Relaxed structures: Cr3B4

Biaxial strain was applied to Cr3B4 in the (100) plane. Positive strain is tensile. The atoms and the rest of the lattice relaxed, so that the only stress is the imposed one.

Cr3B4 (Immm), relaxed in optB86b-vdW (VASP):
{"group": "Immm", "cell": {"a": 2.912, "b": 2.936, "c": 13.001}, "sites": [["B", "4i", 0, 0, 0.36], ["B", "4j", 0, 0.5, 0.4336], ["Cr", "2d", 0, 0.5, 0], ["Cr", "4i", 0, 0, 0.1866]]}

Cr3B4 (Immm), relaxed in MS2 (VASP):
{"group": "Immm", "cell": {"a": 2.896, "b": 2.917, "c": 12.937}, "sites": [["B", "4i", 0, 0, 0.3605], ["B", "4j", 0, 0.5, 0.4336], ["Cr", "2d", 0, 0.5, 0], ["Cr", "4i", 0, 0, 0.1867]]}

Cr3B4 (Immm), +1.5% biaxial strain in the (100) plane, relaxed in PBEsol (GPAW):
{"group": "Immm", "cell": {"a": 2.858, "b": 2.967, "c": 13.132}, "sites": [["B", "4i", 0, 0, 0.3604], ["B", "4j", 0, 0.5, 0.4336], ["Cr", "2d", 0, 0.5, 0], ["Cr", "4i", 0, 0, 0.1865]]}

Cr3B4 (Immm), +1.5% biaxial strain in the (100) plane, relaxed in optB86b-vdW (VASP):
{"group": "Immm", "cell": {"a": 2.882, "b": 2.98, "c": 13.196}, "sites": [["B", "4i", 0, 0, 0.3607], ["B", "4j", 0, 0.5, 0.4336], ["Cr", "2d", 0, 0.5, 0], ["Cr", "4i", 0, 0, 0.1869]]}

Cr3B4 (Immm), +3% biaxial strain in the (100) plane, relaxed in PBEsol (GPAW):
{"group": "Immm", "cell": {"a": 2.832, "b": 3.011, "c": 13.326}, "sites": [["B", "4i", 0, 0, 0.3611], ["B", "4j", 0, 0.5, 0.4337], ["Cr", "2d", 0, 0.5, 0], ["Cr", "4i", 0, 0, 0.1867]]}

Cr3B4 (Immm), +3% biaxial strain in the (100) plane, relaxed in optB86b-vdW (VASP):
{"group": "Immm", "cell": {"a": 2.856, "b": 3.024, "c": 13.391}, "sites": [["B", "4i", 0, 0, 0.3614], ["B", "4j", 0, 0.5, 0.4337], ["Cr", "2d", 0, 0.5, 0], ["Cr", "4i", 0, 0, 0.1871]]}

Cr3B4 (Immm), +4.5% biaxial strain in the (100) plane, relaxed in PBEsol (GPAW):
{"group": "Immm", "cell": {"a": 2.807, "b": 3.055, "c": 13.52}, "sites": [["B", "4i", 0, 0, 0.3617], ["B", "4j", 0, 0.5, 0.4339], ["Cr", "2d", 0, 0.5, 0], ["Cr", "4i", 0, 0, 0.1867]]}

Cr3B4 (Immm), +4.5% biaxial strain in the (100) plane, relaxed in optB86b-vdW (VASP):
{"group": "Immm", "cell": {"a": 2.83, "b": 3.068, "c": 13.586}, "sites": [["B", "4i", 0, 0, 0.362], ["B", "4j", 0, 0.5, 0.4339], ["Cr", "2d", 0, 0.5, 0], ["Cr", "4i", 0, 0, 0.1871]]}

Cr3B4 (Immm), +4.5% biaxial strain in the (100) plane, relaxed in MS2 (VASP):
{"group": "Immm", "cell": {"a": 2.825, "b": 3.048, "c": 13.52}, "sites": [["B", "4i", 0, 0, 0.3622], ["B", "4j", 0, 0.5, 0.4339], ["Cr", "2d", 0, 0.5, 0], ["Cr", "4i", 0, 0, 0.1867]]}

Cr3B4 (Immm), +4.5% biaxial strain in the (100) plane, other dimensions held, relaxed in PBEsol (GPAW):
{"group": "Immm", "cell": {"a": 2.887, "b": 3.055, "c": 13.52}, "sites": [["B", "4i", 0, 0, 0.3613], ["B", "4j", 0, 0.5, 0.4337], ["Cr", "2d", 0, 0.5, 0], ["Cr", "4i", 0, 0, 0.1856]]}

Cr3B4 (Immm), +4.5% biaxial strain in the (100) plane, other dimensions held, relaxed in optB86b-vdW (VASP):
{"group": "Immm", "cell": {"a": 2.912, "b": 3.068, "c": 13.586}, "sites": [["B", "4i", 0, 0, 0.3615], ["B", "4j", 0, 0.5, 0.4337], ["Cr", "2d", 0, 0.5, 0], ["Cr", "4i", 0, 0, 0.186]]}
